Relaxed structures: GeSi2N4

One point defect at a time was put into GeSi2N4: Si vacancy; Si-on-Ge antisite; Li interstitial. The perfect cell has 28 atoms. Its lattice was held, and the atoms relaxed.

A neutral Li interstitial in GeSi2N4 (I-42d), 28-atom cell, relaxed in PBE (VASP):
29
Lattice="0 6.5837 0 6.5837 0 0 0 0 -6.6798" pbc="T T T"
Ge 0.005 6.581 -6.618
N 1.578 3.07 -6.07
N 5.004 3.561 -6.071
Si 2.658 1.685 -5.994
Si 4.012 4.978 -5.852
N 1.583 0.294 -5.602
N 5.032 6.376 -5.616
Ge 6.553 3.338 -5.036
N 3.536 1.793 -4.44
N 3.062 4.854 -4.385
Si 4.938 0.767 -4.175
Li 1.646 1.585 -4.175
Si 1.646 5.815 -4.175
N 0.23 4.854 -3.965
N 6.34 1.793 -3.909
Ge 3.323 3.338 -3.314
N 1.709 0.294 -2.748
N 4.843 6.376 -2.734
Si 5.864 4.978 -2.498
Si 0.634 1.685 -2.356
N 1.714 3.07 -2.28
N 4.872 3.561 -2.278
Ge 3.287 6.581 -1.732
N 0.248 5.094 -1.043
N 6.319 1.55 -0.936
Si 4.938 2.597 -0.835
Si 1.646 4.067 -0.835
N 3.556 1.55 -0.734
N 3.044 5.094 -0.627
